Tetragonal Zr6Ti4CuAg from first principles

This crystal was derived from Zr3Ti2Ag (P4/mmm) by replacing 50% of the Ag by Cu in an ordered pattern.

Our DFT code relaxed the cell in r2SCAN, with our DFT code's soft PAW datasets, plane waves to 500 eV, Gaussian smearing of 0.1 eV. A copy was also relaxed with the hybrid HSE06 (our DFT code) and PBEsol (our DFT code).

Computing times, on virtual CPUs of a shared AMD EPYC server
Method | k-points | One run
r2SCAN (our DFT code) | 7×7×7 | 2 min on 1 CPU
PBEsol (our DFT code) | 7×7×7 | 67 s on 1 CPU
SCAN (VASP) | 7×7×7 | not given
HSE06 (our DFT code) | 7×7×7 | 2.2 min on 16 CPUs
HISS (our DFT code) | 7×7×7 | 1.8 min on 16 CPUs
One run is the wall time to compute the 12-atom cell from scratch, at fixed geometry with those k-points, plus any analysis of its bands, orbitals and charges, which differs between methods.

HSE06 tends to make a metal's bands too wide and its moments too large, so a GGA is often nearer to measurement. The density of states is a broadened average over interpolated bands, and can be 20% or more from the value at the Fermi level itself.

The crystal is tetragonal (I4/mmm). Its primitive cell in extended XYZ format, in Å:
12
Lattice="-3.1062 3.1062 0 -3.1062 -3.1062 0 3.1062 0 12.3096" pbc="T T T"
Ti -1.553 -1.553 2.141
Ti -1.553 1.553 2.146
Ti -1.553 -1.553 10.168
Ti -1.553 1.553 10.163
Zr 0 0 0
Zr -3.106 0 0
Zr 0 0 4.18
Zr -3.106 0 4.18
Zr 0 0 8.13
Zr -3.106 0 8.13
Cu -1.553 -1.553 6.155
Ag -1.553 1.553 6.155

Formation energy (eV/atom): r2SCAN gives 0.006, HSE06 gives 0.027, PBEsol gives −0.013
Volume per atom (Å³): r2SCAN gives 19.80, HSE06 gives 19.89, PBEsol gives 19.04
Bulk modulus (GPa): PBEsol gives 109
Density of states within 0.4 eV of E_F (states/eV per atom): r2SCAN gives 1.08, HSE06 gives 0.82, PBEsol gives 1.13
Shear modulus (GPa): PBEsol gives 39
Debye temperature from elasticity (K): PBEsol gives 304

It has no band gap in r2SCAN, and the states at the Fermi level are mainly Zr d and Ti d. It has none in HSE06 or HISS either. The force field EAM has no result, as it relaxes the crystal to another structure.

At 0 K, r2SCAN finds no imaginary vibration at the zone centre, though the machine-learned potential MACE-MPA-0 finds a vibration that is very soft or unstable. Its r2SCAN energy of mixing from Zr3Ti2Ag and Zr3Ti2Cu in the P4/mmm structure is +14 meV/atom.